Relaxed structures: TaRuAu

In TaRuAu, one Au atom in 9 was replaced by Ni or Ga. All runs used one cell of 27 atoms, in which the atoms and the lattice relaxed.

TaRuAu (I4mm), relaxed in LDA (our DFT code):
{"group": "I4mm", "cell": {"a": 3.278, "c": 8.788}, "sites": [["Au", "2a", 0, 0, 0.6792], ["Ru", "2a", 0, 0, 0.3628], ["Ta", "2a", 0, 0, 0.0008]]}

TaRuAu (I4mm), relaxed in optPBE-vdW (VASP):
{"group": "I4mm", "cell": {"a": 3.338, "c": 9.063}, "sites": [["Au", "2a", 0, 0, 0.6788], ["Ru", "2a", 0, 0, 0.3647], ["Ta", "2a", 0, 0, 0.9993]]}

TaRuAu (I4mm), relaxed in HSE06 (our DFT code):
{"group": "I4mm", "cell": {"a": 3.291, "c": 8.996}, "sites": [["Au", "2a", 0, 0, 0.6786], ["Ru", "2a", 0, 0, 0.3646], ["Ta", "2a", 0, 0, 0.9996]]}

Ni substituting for Au in TaRuAu (I4mm), 1 in 9, relaxed in r2SCAN (our DFT code):
{"group": "I4mm", "cell": {"a": 9.906, "c": 8.854}, "sites": [["Au", "8c", 0.1599, 0.1599, 0.1743], ["Au", "8d", 0, 0.342, 0.6815], ["Ni", "2a", 0, 0, 0.6754], ["Ru", "2a", 0, 0, 0.3779], ["Ru", "8c", 0.1668, 0.1668, 0.8504], ["Ru", "8d", 0, 0.3282, 0.3682], ["Ta", "2a", 0, 0, 0.9774], ["Ta", "8c", 0.1629, 0.1629, 0.5164], ["Ta", "8d", 0, 0.3322, 0.9978]]}

Ni substituting for Au in TaRuAu (I4mm), 1 in 9, relaxed in PBEsol (VASP):
{"group": "I4mm", "cell": {"a": 9.87, "c": 8.769}, "sites": [["Au", "8c", 0.16, 0.16, 0.175], ["Au", "8d", 0, 0.3418, 0.6817], ["Ni", "2a", 0, 0, 0.6762], ["Ru", "2a", 0, 0, 0.3768], ["Ru", "8c", 0.167, 0.167, 0.8499], ["Ru", "8d", 0, 0.3284, 0.3669], ["Ta", "2a", 0, 0, 0.9788], ["Ta", "8c", 0.1631, 0.1631, 0.5162], ["Ta", "8d", 0, 0.3322, 0.9987]]}

Ni substituting for Au in TaRuAu (I4mm), 1 in 9, relaxed in LDA (our DFT code):
{"group": "I4mm", "cell": {"a": 9.812, "c": 8.699}, "sites": [["Au", "8c", 0.1597, 0.1597, 0.1748], ["Au", "8d", 0, 0.3423, 0.6819], ["Ni", "2a", 0, 0, 0.6766], ["Ru", "2a", 0, 0, 0.3774], ["Ru", "8c", 0.1669, 0.1669, 0.8493], ["Ru", "8d", 0, 0.328, 0.3671], ["Ta", "2a", 0, 0, 0.9779], ["Ta", "8c", 0.163, 0.163, 0.5166], ["Ta", "8d", 0, 0.3321, 0.9986]]}

Ni substituting for Au in TaRuAu (I4mm), 1 in 9, relaxed in optPBE-vdW (VASP):
{"group": "I4mm", "cell": {"a": 9.998, "c": 8.959}, "sites": [["Au", "8c", 0.1594, 0.1594, 0.1742], ["Au", "8d", 0, 0.3427, 0.6816], ["Ni", "2a", 0, 0, 0.6763], ["Ru", "2a", 0, 0, 0.3801], ["Ru", "8c", 0.1671, 0.1671, 0.8504], ["Ru", "8d", 0, 0.3277, 0.3693], ["Ta", "2a", 0, 0, 0.9758], ["Ta", "8c", 0.163, 0.163, 0.5163], ["Ta", "8d", 0, 0.3321, 0.9965]]}

Ni substituting for Au in TaRuAu (I4mm), 1 in 9, relaxed in HSE06 (our DFT code):
{"group": "I4mm", "cell": {"a": 9.866, "c": 8.867}, "sites": [["Au", "8c", 0.1604, 0.1604, 0.175], ["Au", "8d", 0, 0.3407, 0.6813], ["Ni", "2a", 0, 0, 0.6752], ["Ru", "2a", 0, 0, 0.3766], ["Ru", "8c", 0.1671, 0.1671, 0.8524], ["Ru", "8d", 0, 0.329, 0.3681], ["Ta", "2a", 0, 0, 0.978], ["Ta", "8c", 0.1631, 0.1631, 0.5143], ["Ta", "8d", 0, 0.3322, 0.9976]]}

Ga substituting for Au in TaRuAu (I4mm), 1 in 9, relaxed in r2SCAN (our DFT code):
{"group": "I4mm", "cell": {"a": 9.959, "c": 8.826}, "sites": [["Au", "8c", 0.1676, 0.1676, 0.1797], ["Au", "8d", 0, 0.3375, 0.679], ["Ga", "2a", 0, 0, 0.6856], ["Ru", "2a", 0, 0, 0.3803], ["Ru", "8c", 0.1551, 0.1551, 0.8531], ["Ru", "8d", 0, 0.3291, 0.3642], ["Ta", "2a", 0, 0, 0.0124], ["Ta", "8c", 0.1688, 0.1688, 0.5038], ["Ta", "8d", 0, 0.3342, 0.997]]}

Ga substituting for Au in TaRuAu (I4mm), 1 in 9, relaxed in PBEsol (VASP):
{"group": "I4mm", "cell": {"a": 9.92, "c": 8.75}, "sites": [["Au", "8c", 0.1684, 0.1684, 0.1805], ["Au", "8d", 0, 0.3364, 0.679], ["Ga", "2a", 0, 0, 0.6848], ["Ru", "2a", 0, 0, 0.3768], ["Ru", "8c", 0.1552, 0.1552, 0.8535], ["Ru", "8d", 0, 0.3299, 0.3628], ["Ta", "2a", 0, 0, 0.0153], ["Ta", "8c", 0.1689, 0.1689, 0.5031], ["Ta", "8d", 0, 0.3343, 0.9982]]}

Ga substituting for Au in TaRuAu (I4mm), 1 in 9, relaxed in LDA (our DFT code):
{"group": "I4mm", "cell": {"a": 9.86, "c": 8.679}, "sites": [["Au", "8c", 0.1686, 0.1686, 0.1807], ["Au", "8d", 0, 0.3364, 0.6792], ["Ga", "2a", 0, 0, 0.6845], ["Ru", "2a", 0, 0, 0.3769], ["Ru", "8c", 0.1549, 0.1549, 0.8533], ["Ru", "8d", 0, 0.3299, 0.3627], ["Ta", "2a", 0, 0, 0.0157], ["Ta", "8c", 0.1689, 0.1689, 0.5031], ["Ta", "8d", 0, 0.3342, 0.9982]]}

Ga substituting for Au in TaRuAu (I4mm), 1 in 9, relaxed in optPBE-vdW (VASP):
{"group": "I4mm", "cell": {"a": 10.051, "c": 8.93}, "sites": [["Au", "8c", 0.1675, 0.1675, 0.1801], ["Au", "8d", 0, 0.3374, 0.6789], ["Ga", "2a", 0, 0, 0.6848], ["Ru", "2a", 0, 0, 0.3811], ["Ru", "8c", 0.1553, 0.1553, 0.854], ["Ru", "8d", 0, 0.3297, 0.365], ["Ta", "2a", 0, 0, 0.0117], ["Ta", "8c", 0.169, 0.169, 0.5027], ["Ta", "8d", 0, 0.3341, 0.9962]]}

Ga substituting for Au in TaRuAu (I4mm), 1 in 9, relaxed in HSE06 (our DFT code):
{"group": "I4mm", "cell": {"a": 9.916, "c": 8.846}, "sites": [["Au", "8c", 0.1677, 0.1677, 0.1799], ["Au", "8d", 0, 0.3379, 0.6789], ["Ga", "2a", 0, 0, 0.6865], ["Ru", "2a", 0, 0, 0.3807], ["Ru", "8c", 0.1542, 0.1542, 0.8528], ["Ru", "8d", 0, 0.3296, 0.3648], ["Ta", "2a", 0, 0, 0.0115], ["Ta", "8c", 0.1685, 0.1685, 0.5043], ["Ta", "8d", 0, 0.334, 0.9959]]}
